Relaxed structures: C26H16O2

Biaxial strain was applied to C26H16O2 in the (010) plane. Positive strain is tensile. The atoms and the rest of the lattice relaxed, so that the only stress is the imposed one.

C26H16O2 (P21/c), relaxed in r2SCAN+D3(BJ):
{"group": "P2_1/c", "cell": {"a": 17.628, "b": 7.358, "c": 6.571, "beta": 98.44}, "sites": [["C", "4e", 0.0745, 0.0048, 0.2629], ["C", "4e", 0.0827, 0.0896, 0.4541], ["C", "4e", 0.1371, 0.5818, 0.6988], ["C", "4e", 0.1521, 0.0841, 0.5837], ["C", "4e", 0.2071, 0.5865, 0.8269], ["C", "4e", 0.2151, 0.5058, 0.0221], ["C", "4e", 0.2871, 0.5129, 0.1591], ["C", "4e", 0.3584, 0.0415, 0.9562], ["C", "4e", 0.3601, 0.5641, 0.136], ["C", "4e", 0.3814, 0.0985, 0.1574], ["C", "4e", 0.4075, 0.526, 0.3264], ["C", "4e", 0.4588, 0.0921, 0.2287], ["C", "4e", 0.4876, 0.5315, 0.3971], ["H", "4e", 0.0194, 0.007, 0.1651], ["H", "4e", 0.0345, 0.1595, 0.503], ["H", "4e", 0.1318, 0.6463, 0.5491], ["H", "4e", 0.158, 0.1498, 0.7324], ["H", "4e", 0.2554, 0.6552, 0.7766], ["H", "4e", 0.3402, 0.1468, 0.2515], ["H", "4e", 0.3776, 0.6176, 0.9975], ["H", "4e", 0.4796, 0.137, 0.3838], ["O", "4e", 0.2853, 0.0497, 0.856]]}

C26H16O2 (P21/c), relaxed in r2SCAN+D3(BJ)-ATM:
{"group": "P2_1/c", "cell": {"a": 17.678, "b": 7.405, "c": 6.604, "beta": 98.64}, "sites": [["C", "4e", 0.075, 0.0041, 0.264], ["C", "4e", 0.0833, 0.0887, 0.4541], ["C", "4e", 0.1375, 0.5821, 0.7008], ["C", "4e", 0.1526, 0.0836, 0.5834], ["C", "4e", 0.2073, 0.5867, 0.8287], ["C", "4e", 0.2154, 0.5059, 0.0227], ["C", "4e", 0.2874, 0.5125, 0.1594], ["C", "4e", 0.3587, 0.0418, 0.9553], ["C", "4e", 0.3602, 0.5633, 0.1367], ["C", "4e", 0.3818, 0.0984, 0.1558], ["C", "4e", 0.4076, 0.5253, 0.3264], ["C", "4e", 0.459, 0.0918, 0.2273], ["C", "4e", 0.4876, 0.5312, 0.3975], ["H", "4e", 0.02, 0.0062, 0.1663], ["H", "4e", 0.0352, 0.1583, 0.5025], ["H", "4e", 0.132, 0.6466, 0.552], ["H", "4e", 0.1586, 0.1492, 0.7313], ["H", "4e", 0.2554, 0.6552, 0.779], ["H", "4e", 0.3407, 0.1466, 0.2491], ["H", "4e", 0.3776, 0.6163, 0.9989], ["H", "4e", 0.4798, 0.1364, 0.3817], ["O", "4e", 0.2857, 0.0499, 0.8552]]}

C26H16O2 (P21/c), +1% biaxial strain in the (010) plane, relaxed in r2SCAN+D3(BJ):
{"group": "P2_1/c", "cell": {"a": 17.816, "b": 7.306, "c": 6.616, "beta": 98.28}, "sites": [["C", "4e", 0.0794, 0.0018, 0.2687], ["C", "4e", 0.0865, 0.0839, 0.4601], ["C", "4e", 0.1422, 0.5811, 0.7038], ["C", "4e", 0.155, 0.0798, 0.5892], ["C", "4e", 0.2111, 0.585, 0.8315], ["C", "4e", 0.2182, 0.5063, 0.0267], ["C", "4e", 0.2894, 0.5126, 0.1624], ["C", "4e", 0.3598, 0.041, 0.9575], ["C", "4e", 0.3617, 0.5631, 0.1386], ["C", "4e", 0.3824, 0.0969, 0.1577], ["C", "4e", 0.4085, 0.5256, 0.3278], ["C", "4e", 0.4591, 0.0905, 0.2281], ["C", "4e", 0.4878, 0.5308, 0.3975], ["H", "4e", 0.0252, 0.0034, 0.1706], ["H", "4e", 0.0381, 0.1511, 0.5099], ["H", "4e", 0.1376, 0.6435, 0.554], ["H", "4e", 0.1601, 0.1437, 0.738], ["H", "4e", 0.2595, 0.651, 0.7806], ["H", "4e", 0.3416, 0.1447, 0.2518], ["H", "4e", 0.3792, 0.6159, 0.0006], ["H", "4e", 0.4795, 0.1348, 0.3824], ["O", "4e", 0.2875, 0.049, 0.8584]]}

C26H16O2 (P21/c), +1% biaxial strain in the (010) plane, relaxed in rVV10:
{"group": "P2_1/c", "cell": {"a": 17.899, "b": 7.284, "c": 6.614, "beta": 98.31}, "sites": [["C", "4e", 0.0786, 0.0021, 0.2632], ["C", "4e", 0.0855, 0.0841, 0.4565], ["C", "4e", 0.1416, 0.5804, 0.6978], ["C", "4e", 0.1541, 0.0798, 0.5866], ["C", "4e", 0.2106, 0.5843, 0.8266], ["C", "4e", 0.2176, 0.5064, 0.0238], ["C", "4e", 0.2887, 0.5137, 0.1609], ["C", "4e", 0.3595, 0.0392, 0.9591], ["C", "4e", 0.3612, 0.5643, 0.1376], ["C", "4e", 0.3825, 0.0956, 0.1604], ["C", "4e", 0.4081, 0.5269, 0.3278], ["C", "4e", 0.4593, 0.0899, 0.2305], ["C", "4e", 0.4876, 0.5313, 0.397], ["H", "4e", 0.0243, 0.0036, 0.1641], ["H", "4e", 0.037, 0.1512, 0.5068], ["H", "4e", 0.1372, 0.6423, 0.5464], ["H", "4e", 0.159, 0.1435, 0.7368], ["H", "4e", 0.2592, 0.6501, 0.775], ["H", "4e", 0.3417, 0.1433, 0.2556], ["H", "4e", 0.3788, 0.6167, 0.9985], ["H", "4e", 0.48, 0.1344, 0.3858], ["O", "4e", 0.2866, 0.048, 0.8597]]}

C26H16O2 (P21/c), +2% biaxial strain in the (010) plane, relaxed in r2SCAN+D3(BJ):
{"group": "P2_1/c", "cell": {"a": 17.992, "b": 7.246, "c": 6.681, "beta": 98.28}, "sites": [["C", "4e", 0.0831, 0.0002, 0.2769], ["C", "4e", 0.0896, 0.0801, 0.468], ["C", "4e", 0.1457, 0.5803, 0.7117], ["C", "4e", 0.1576, 0.0768, 0.5957], ["C", "4e", 0.214, 0.5836, 0.8383], ["C", "4e", 0.2206, 0.5066, 0.0327], ["C", "4e", 0.2913, 0.5125, 0.1668], ["C", "4e", 0.3611, 0.0401, 0.9591], ["C", "4e", 0.3629, 0.5617, 0.1422], ["C", "4e", 0.3836, 0.0947, 0.158], ["C", "4e", 0.4094, 0.5251, 0.3297], ["C", "4e", 0.4595, 0.0883, 0.2271], ["C", "4e", 0.4879, 0.5302, 0.3983], ["H", "4e", 0.0295, 0.0018, 0.1791], ["H", "4e", 0.0414, 0.1452, 0.5183], ["H", "4e", 0.1416, 0.6412, 0.5625], ["H", "4e", 0.1623, 0.1393, 0.7441], ["H", "4e", 0.2622, 0.648, 0.787], ["H", "4e", 0.3433, 0.1418, 0.2519], ["H", "4e", 0.3802, 0.6135, 0.0048], ["H", "4e", 0.4798, 0.1318, 0.3803], ["O", "4e", 0.2894, 0.0481, 0.8615]]}

C26H16O2 (P21/c), +2% biaxial strain in the (010) plane, relaxed in rVV10:
{"group": "P2_1/c", "cell": {"a": 18.077, "b": 7.215, "c": 6.679, "beta": 98.31}, "sites": [["C", "4e", 0.0821, 0.0006, 0.272], ["C", "4e", 0.0885, 0.0803, 0.4649], ["C", "4e", 0.145, 0.5794, 0.7062], ["C", "4e", 0.1566, 0.077, 0.5935], ["C", "4e", 0.2133, 0.5827, 0.8337], ["C", "4e", 0.2199, 0.5065, 0.0301], ["C", "4e", 0.2905, 0.5133, 0.1654], ["C", "4e", 0.3608, 0.0383, 0.9609], ["C", "4e", 0.3624, 0.5627, 0.1411], ["C", "4e", 0.3837, 0.0932, 0.1608], ["C", "4e", 0.4089, 0.5264, 0.3296], ["C", "4e", 0.4598, 0.0876, 0.2296], ["C", "4e", 0.4876, 0.5306, 0.3977], ["H", "4e", 0.0284, 0.0018, 0.1734], ["H", "4e", 0.0401, 0.1454, 0.5159], ["H", "4e", 0.141, 0.6398, 0.5554], ["H", "4e", 0.1611, 0.1393, 0.7433], ["H", "4e", 0.2617, 0.6468, 0.7816], ["H", "4e", 0.3434, 0.1402, 0.256], ["H", "4e", 0.3798, 0.6139, 0.0026], ["H", "4e", 0.4804, 0.1313, 0.3838], ["O", "4e", 0.2885, 0.047, 0.863]]}

C26H16O2 (P21/c), +2% biaxial strain in the (010) plane, relaxed in r2SCAN+D3(BJ)-ATM:
{"group": "P2_1/c", "cell": {"a": 18.046, "b": 7.295, "c": 6.716, "beta": 98.46}, "sites": [["C", "4e", 0.0837, 0.5006, 0.7786], ["C", "4e", 0.0903, 0.0794, 0.4687], ["C", "4e", 0.146, 0.5808, 0.7146], ["C", "4e", 0.1582, 0.0763, 0.596], ["C", "4e", 0.2142, 0.5841, 0.8407], ["C", "4e", 0.221, 0.5068, 0.0338], ["C", "4e", 0.2916, 0.5121, 0.1673], ["C", "4e", 0.3615, 0.0405, 0.9585], ["C", "4e", 0.3631, 0.5612, 0.1432], ["C", "4e", 0.3841, 0.0949, 0.1565], ["C", "4e", 0.4095, 0.5244, 0.3298], ["C", "4e", 0.4598, 0.0883, 0.2259], ["C", "4e", 0.4878, 0.53, 0.3986], ["H", "4e", 0.0302, 0.001, 0.1811], ["H", "4e", 0.0423, 0.1444, 0.5184], ["H", "4e", 0.1417, 0.6419, 0.5663], ["H", "4e", 0.1631, 0.1388, 0.7434], ["H", "4e", 0.2622, 0.6485, 0.7902], ["H", "4e", 0.344, 0.142, 0.2498], ["H", "4e", 0.3801, 0.6127, 0.0066], ["H", "4e", 0.4802, 0.1316, 0.3784], ["O", "4e", 0.2899, 0.0483, 0.8611]]}

C26H16O2 (P21/c), +3% biaxial strain in the (010) plane, relaxed in r2SCAN+D3(BJ):
{"group": "P2_1/c", "cell": {"a": 18.169, "b": 7.186, "c": 6.747, "beta": 98.28}, "sites": [["C", "4e", 0.0864, 0.5012, 0.7873], ["C", "4e", 0.0926, 0.0767, 0.4779], ["C", "4e", 0.1487, 0.5794, 0.7215], ["C", "4e", 0.1601, 0.0742, 0.6037], ["C", "4e", 0.2164, 0.5822, 0.8463], ["C", "4e", 0.2228, 0.5068, 0.0398], ["C", "4e", 0.2929, 0.5122, 0.1717], ["C", "4e", 0.3624, 0.0392, 0.9612], ["C", "4e", 0.364, 0.5604, 0.1461], ["C", "4e", 0.3849, 0.0926, 0.1587], ["C", "4e", 0.4101, 0.5244, 0.3317], ["C", "4e", 0.4601, 0.086, 0.2265], ["C", "4e", 0.4879, 0.5297, 0.3991], ["H", "4e", 0.0334, 0.5, 0.6904], ["H", "4e", 0.0446, 0.14, 0.5289], ["H", "4e", 0.1448, 0.639, 0.5729], ["H", "4e", 0.1645, 0.1354, 0.7514], ["H", "4e", 0.2643, 0.6449, 0.7945], ["H", "4e", 0.3451, 0.1388, 0.2527], ["H", "4e", 0.3809, 0.6111, 0.0094], ["H", "4e", 0.4803, 0.1286, 0.3785], ["O", "4e", 0.2913, 0.0471, 0.8652]]}

C26H16O2 (P21/c), +3% biaxial strain in the (010) plane, relaxed in rVV10:
{"group": "P2_1/c", "cell": {"a": 18.254, "b": 7.151, "c": 6.745, "beta": 98.31}, "sites": [["C", "4e", 0.0853, 0.501, 0.7826], ["C", "4e", 0.0914, 0.0769, 0.4748], ["C", "4e", 0.1479, 0.5785, 0.7159], ["C", "4e", 0.159, 0.0745, 0.6016], ["C", "4e", 0.2157, 0.5811, 0.8417], ["C", "4e", 0.222, 0.5065, 0.0372], ["C", "4e", 0.2922, 0.5127, 0.1704], ["C", "4e", 0.3621, 0.0376, 0.963], ["C", "4e", 0.3633, 0.5611, 0.1451], ["C", "4e", 0.385, 0.0908, 0.1616], ["C", "4e", 0.4096, 0.5257, 0.3318], ["C", "4e", 0.4604, 0.0852, 0.229], ["C", "4e", 0.4877, 0.5297, 0.3984], ["H", "4e", 0.0321, 0.5003, 0.6851], ["H", "4e", 0.0433, 0.14, 0.5266], ["H", "4e", 0.1441, 0.6376, 0.5657], ["H", "4e", 0.1633, 0.1355, 0.7507], ["H", "4e", 0.2638, 0.6435, 0.7888], ["H", "4e", 0.3452, 0.1368, 0.2569], ["H", "4e", 0.3805, 0.6113, 0.0071], ["H", "4e", 0.4809, 0.1278, 0.3821], ["O", "4e", 0.2904, 0.0463, 0.8668]]}

C26H16O2 (P21/c), +3% biaxial strain in the (010) plane, relaxed in r2SCAN+D3(BJ)-ATM:
{"group": "P2_1/c", "cell": {"a": 18.223, "b": 7.236, "c": 6.782, "beta": 98.46}, "sites": [["C", "4e", 0.087, 0.5018, 0.7891], ["C", "4e", 0.0934, 0.0762, 0.4784], ["C", "4e", 0.149, 0.58, 0.7242], ["C", "4e", 0.1607, 0.0738, 0.6039], ["C", "4e", 0.2166, 0.5828, 0.8487], ["C", "4e", 0.2232, 0.5071, 0.0409], ["C", "4e", 0.2933, 0.5119, 0.1725], ["C", "4e", 0.3628, 0.0397, 0.9606], ["C", "4e", 0.364, 0.5599, 0.1473], ["C", "4e", 0.3854, 0.0928, 0.1573], ["C", "4e", 0.4102, 0.524, 0.3321], ["C", "4e", 0.4604, 0.0862, 0.2251], ["C", "4e", 0.4879, 0.5294, 0.3994], ["H", "4e", 0.034, 0.5005, 0.6924], ["H", "4e", 0.0455, 0.1394, 0.5289], ["H", "4e", 0.1449, 0.6399, 0.5765], ["H", "4e", 0.1653, 0.1351, 0.7507], ["H", "4e", 0.2643, 0.6457, 0.7975], ["H", "4e", 0.3457, 0.1391, 0.2505], ["H", "4e", 0.3809, 0.6105, 0.0113], ["H", "4e", 0.4807, 0.1287, 0.3764], ["O", "4e", 0.2918, 0.0474, 0.8649]]}

C26H16O2 (P21/c), +3% biaxial strain in the (010) plane, relaxed in HSE06+D3(BJ):
{"group": "P2_1/c", "cell": {"a": 18.225, "b": 7.284, "c": 6.766, "beta": 98.64}, "sites": [["C", "4e", 0.0872, 0.502, 0.788], ["C", "4e", 0.0937, 0.0753, 0.4774], ["C", "4e", 0.149, 0.5797, 0.7234], ["C", "4e", 0.1609, 0.0725, 0.6032], ["C", "4e", 0.2164, 0.5825, 0.8483], ["C", "4e", 0.2231, 0.5077, 0.0404], ["C", "4e", 0.2934, 0.5122, 0.1728], ["C", "4e", 0.363, 0.0395, 0.9601], ["C", "4e", 0.3638, 0.5599, 0.147], ["C", "4e", 0.386, 0.0925, 0.1573], ["C", "4e", 0.4102, 0.524, 0.3323], ["C", "4e", 0.4607, 0.0861, 0.2248], ["C", "4e", 0.4878, 0.5292, 0.3997], ["H", "4e", 0.0342, 0.5005, 0.6909], ["H", "4e", 0.046, 0.1381, 0.528], ["H", "4e", 0.1448, 0.6391, 0.5755], ["H", "4e", 0.1657, 0.1332, 0.7504], ["H", "4e", 0.264, 0.645, 0.7969], ["H", "4e", 0.3465, 0.1387, 0.2507], ["H", "4e", 0.3804, 0.6105, 0.0109], ["H", "4e", 0.4811, 0.1287, 0.3762], ["O", "4e", 0.2923, 0.0466, 0.8643]]}

C26H16O2 (P21/c), +3% biaxial strain in the (010) plane, other dimensions held, relaxed in r2SCAN+D3(BJ):
{"group": "P2_1/c", "cell": {"a": 18.169, "b": 7.382, "c": 6.747, "beta": 98.28}, "sites": [["C", "4e", 0.0875, 0.5019, 0.7823], ["C", "4e", 0.0934, 0.0765, 0.4716], ["C", "4e", 0.1497, 0.5812, 0.7193], ["C", "4e", 0.1605, 0.0739, 0.5988], ["C", "4e", 0.217, 0.5842, 0.8455], ["C", "4e", 0.2232, 0.5078, 0.0376], ["C", "4e", 0.2932, 0.5121, 0.1703], ["C", "4e", 0.3626, 0.0412, 0.9592], ["C", "4e", 0.3642, 0.5605, 0.146], ["C", "4e", 0.385, 0.0959, 0.1559], ["C", "4e", 0.4102, 0.5236, 0.3312], ["C", "4e", 0.4601, 0.0888, 0.2245], ["C", "4e", 0.4879, 0.5301, 0.3994], ["H", "4e", 0.0347, 0.5003, 0.6843], ["H", "4e", 0.0454, 0.1402, 0.5205], ["H", "4e", 0.146, 0.6416, 0.5719], ["H", "4e", 0.1649, 0.1357, 0.7453], ["H", "4e", 0.2649, 0.6477, 0.7959], ["H", "4e", 0.3451, 0.1432, 0.2488], ["H", "4e", 0.3812, 0.6119, 0.0101], ["H", "4e", 0.4803, 0.132, 0.3759], ["O", "4e", 0.2915, 0.0486, 0.8626]]}

C26H16O2 (P21/c), +3% biaxial strain in the (010) plane, other dimensions held, relaxed in rVV10:
{"group": "P2_1/c", "cell": {"a": 18.254, "b": 7.354, "c": 6.745, "beta": 98.31}, "sites": [["C", "4e", 0.0865, 0.501, 0.777], ["C", "4e", 0.0923, 0.077, 0.468], ["C", "4e", 0.149, 0.5801, 0.7135], ["C", "4e", 0.1594, 0.074, 0.5966], ["C", "4e", 0.2164, 0.5835, 0.8411], ["C", "4e", 0.2224, 0.5077, 0.0351], ["C", "4e", 0.2924, 0.5132, 0.1692], ["C", "4e", 0.3622, 0.0398, 0.9611], ["C", "4e", 0.3635, 0.562, 0.1452], ["C", "4e", 0.385, 0.095, 0.1588], ["C", "4e", 0.4097, 0.5253, 0.3315], ["C", "4e", 0.4604, 0.0888, 0.2267], ["C", "4e", 0.4877, 0.5305, 0.3989], ["H", "4e", 0.0337, 0.0007, 0.1779], ["H", "4e", 0.0441, 0.1408, 0.5175], ["H", "4e", 0.1454, 0.6399, 0.5645], ["H", "4e", 0.1635, 0.1355, 0.7446], ["H", "4e", 0.2644, 0.647, 0.7908], ["H", "4e", 0.3453, 0.1424, 0.2529], ["H", "4e", 0.3806, 0.6134, 0.0082], ["H", "4e", 0.481, 0.1329, 0.3789], ["O", "4e", 0.2905, 0.0478, 0.8642]]}

C26H16O2 (P21/c), +3% biaxial strain in the (010) plane, other dimensions held, relaxed in r2SCAN+D3(BJ)-ATM:
{"group": "P2_1/c", "cell": {"a": 18.223, "b": 7.42, "c": 6.782, "beta": 98.46}, "sites": [["C", "4e", 0.0879, 0.5029, 0.7846], ["C", "4e", 0.0941, 0.0757, 0.4727], ["C", "4e", 0.1499, 0.5821, 0.7223], ["C", "4e", 0.1612, 0.0736, 0.5993], ["C", "4e", 0.2172, 0.5847, 0.8479], ["C", "4e", 0.2236, 0.5079, 0.0387], ["C", "4e", 0.2935, 0.5117, 0.1709], ["C", "4e", 0.3629, 0.0417, 0.9586], ["C", "4e", 0.3643, 0.5598, 0.1469], ["C", "4e", 0.3854, 0.096, 0.1545], ["C", "4e", 0.4103, 0.523, 0.3315], ["C", "4e", 0.4603, 0.0887, 0.2232], ["C", "4e", 0.4879, 0.5297, 0.3997], ["H", "4e", 0.0352, 0.5016, 0.6871], ["H", "4e", 0.0463, 0.1392, 0.5212], ["H", "4e", 0.1459, 0.6427, 0.5758], ["H", "4e", 0.1657, 0.1356, 0.7449], ["H", "4e", 0.2649, 0.6482, 0.7987], ["H", "4e", 0.3457, 0.1432, 0.2467], ["H", "4e", 0.3812, 0.6109, 0.0117], ["H", "4e", 0.4806, 0.1317, 0.374], ["O", "4e", 0.2919, 0.0489, 0.8622]]}
